Relaxed structures: CdMnGeO4

Biaxial strain was applied to CdMnGeO4 in the (001) plane. Positive strain is tensile. Indices refer to the conventional cell of the ordered crystal (Imma). The atoms and the rest of the lattice relaxed, so that the only stress is the imposed one.

CdMnGeO4 (Imma), -1.2% biaxial strain in the (001) plane, spin-polarized, relaxed in PBEsol (Quantum ESPRESSO):
{"group": "Imma", "cell": {"a": 5.948, "b": 6.077, "c": 9.135}, "sites": [["Cd", "4a", 0, 0, 0], ["Ge", "4d", 0.25, 0.25, 0.75], ["Mn", "4e", 0, 0.25, 0.3905], ["O", "8h", 0, 0.0321, 0.7485], ["O", "8i", 0.2385, 0.25, 0.545]]}

CdMnGeO4 (Imma), +1.2% biaxial strain in the (001) plane, spin-polarized, relaxed in PBEsol (Quantum ESPRESSO):
{"group": "Imma", "cell": {"a": 6.092, "b": 6.225, "c": 8.9}, "sites": [["Cd", "4a", 0, 0, 0], ["Ge", "4d", 0.25, 0.25, 0.75], ["Mn", "4e", 0, 0.25, 0.3889], ["O", "8h", 0, 0.0371, 0.7453], ["O", "8i", 0.2436, 0.25, 0.5404]]}

CdMnGeO4 (Imma), +2.4% biaxial strain in the (001) plane, spin-polarized, relaxed in PBEsol (Quantum ESPRESSO):
{"group": "Imma", "cell": {"a": 6.164, "b": 6.299, "c": 8.782}, "sites": [["Cd", "4b", 0, 0, 0.5], ["Ge", "4c", 0.25, 0.25, 0.25], ["Mn", "4e", 0, 0.25, 0.8884], ["O", "8h", 0, 0.0394, 0.2435], ["O", "8i", 0.2462, 0.25, 0.0381]]}

CdMnGeO4 (Imma), +2.4% biaxial strain in the (001) plane, other dimensions held, spin-polarized, relaxed in PBEsol (Quantum ESPRESSO):
{"group": "Imma", "cell": {"a": 6.164, "b": 6.299, "c": 9.016}, "sites": [["Cd", "4b", 0, 0, 0.5], ["Ge", "4c", 0.25, 0.25, 0.25], ["Mn", "4e", 0, 0.25, 0.8928], ["O", "8h", 0, 0.0385, 0.2456], ["O", "8i", 0.2452, 0.25, 0.0416]]}
